Relaxed structures: PtHg2

In PtHg2, every Pt atom was replaced by Pd or Ir. Each began in the structure of PtHg2, and the atoms and the lattice relaxed within its symmetry.

PtHg2 (P4/mmm), relaxed in PBEsol (VASP):
{"group": "P4/mmm", "cell": {"a": 4.746, "c": 2.927}, "sites": [["Hg", "2e", 0, 0.5, 0.5], ["Pt", "1a", 0, 0, 0]]}

PtHg2 (P4/mmm), relaxed in LDA (GPAW):
{"group": "P4/mmm", "cell": {"a": 4.676, "c": 2.911}, "sites": [["Hg", "2e", 0, 0.5, 0.5], ["Pt", "1a", 0, 0, 0]]}

PdHg2 (P4/mmm), relaxed in PBEsol (VASP):
{"group": "P4/mmm", "cell": {"a": 4.702, "c": 2.953}, "sites": [["Hg", "2e", 0, 0.5, 0.5], ["Pd", "1a", 0, 0, 0]]}

PdHg2 (P4/mmm), relaxed in LDA (GPAW):
{"group": "P4/mmm", "cell": {"a": 4.611, "c": 2.948}, "sites": [["Hg", "2e", 0, 0.5, 0.5], ["Pd", "1a", 0, 0, 0]]}

IrHg2 (P4/mmm), relaxed in LDA (GPAW):
{"group": "P4/mmm", "cell": {"a": 4.584, "c": 2.919}, "sites": [["Hg", "2e", 0, 0.5, 0.5], ["Ir", "1a", 0, 0, 0]]}

IrHg2 (P4/mmm), relaxed in r2SCAN (VASP):
{"group": "P4/mmm", "cell": {"a": 4.672, "c": 2.977}, "sites": [["Hg", "2e", 0, 0.5, 0.5], ["Ir", "1a", 0, 0, 0]]}
